Relaxed structures: Si2C

In Si2C, a fraction x of the C atoms was replaced by Ge. Every composition used one cell of 12 atoms with 4 of these sites, and the atoms and the lattice relaxed.

Si2C (Pm), unstable to distortion according to a learned potential, relaxed in PBEsol (VASP):
{"group": "Pm", "cell": {"a": 6.833, "b": 2.832, "c": 8.432, "beta": 106.25}, "sites": [["C", "1a", 0.0541, 0, 0.2758], ["C", "1a", 0.0987, 0, 0.4623], ["C", "1a", 0.266, 0, 0.2429], ["C", "1b", 0.3735, 0.5, 0.3277], ["Si", "1a", 0.2772, 0, 0.0077], ["Si", "1a", 0.4538, 0, 0.7895], ["Si", "1a", 0.8935, 0, 0.5697], ["Si", "1b", 0.0249, 0.5, 0.817], ["Si", "1b", 0.2899, 0.5, 0.5371], ["Si", "1b", 0.6586, 0.5, 0.3672], ["Si", "1b", 0.7385, 0.5, 0.9104], ["Si", "1b", 0.8713, 0.5, 0.1926]]}

Si2Ge (Pm), unstable to distortion according to a learned potential, relaxed in PBEsol (VASP):
{"group": "Pm", "cell": {"a": 7.466, "b": 3.67, "c": 9.029, "beta": 106.58}, "sites": [["Ge", "1a", 0.0275, 0, 0.2238], ["Ge", "1a", 0.12, 0, 0.508], ["Ge", "1a", 0.3295, 0, 0.1739], ["Ge", "1b", 0.4396, 0.5, 0.3548], ["Si", "1a", 0.1879, 0, 0.8974], ["Si", "1a", 0.4626, 0, 0.7955], ["Si", "1a", 0.8596, 0, 0.6098], ["Si", "1b", 0.3486, 0.5, 0.5905], ["Si", "1b", 0.6759, 0.5, 0.9157], ["Si", "1b", 0.766, 0.5, 0.4264], ["Si", "1b", 0.8253, 0.5, 0.1823], ["Si", "1b", 0.9574, 0.5, 0.8219]]}
